Relaxed structures: BiSb2Te3

In BiSb2Te3, every Te atom was replaced by S or Se. Each began in the structure of BiSb2Te3, and the atoms and the lattice relaxed within its symmetry.

BiSb2Se3 (P3m1), held on the lattice of BiSb2Te3, relaxed in PBE+D3(BJ) (VASP):
{"group": "P3m1", "cell": {"a": 4.338, "c": 23.526}, "sites": [["Bi", "1a", 0, 0, 0.1499], ["Bi", "1c", "2/3", "1/3", 0.3076], ["Sb", "1a", 0, 0, 0.8432], ["Sb", "1b", "1/3", "2/3", 0.4724], ["Sb", "1b", "1/3", "2/3", 0.6955], ["Sb", "1c", "2/3", "1/3", 0.5377], ["Se", "1a", 0, 0, 0.3716], ["Se", "1a", 0, 0, 0.6342], ["Se", "1b", "1/3", "2/3", 0.23], ["Se", "1b", "1/3", "2/3", 0.9024], ["Se", "1c", "2/3", "1/3", 0.0875], ["Se", "1c", "2/3", "1/3", 0.7678]]}
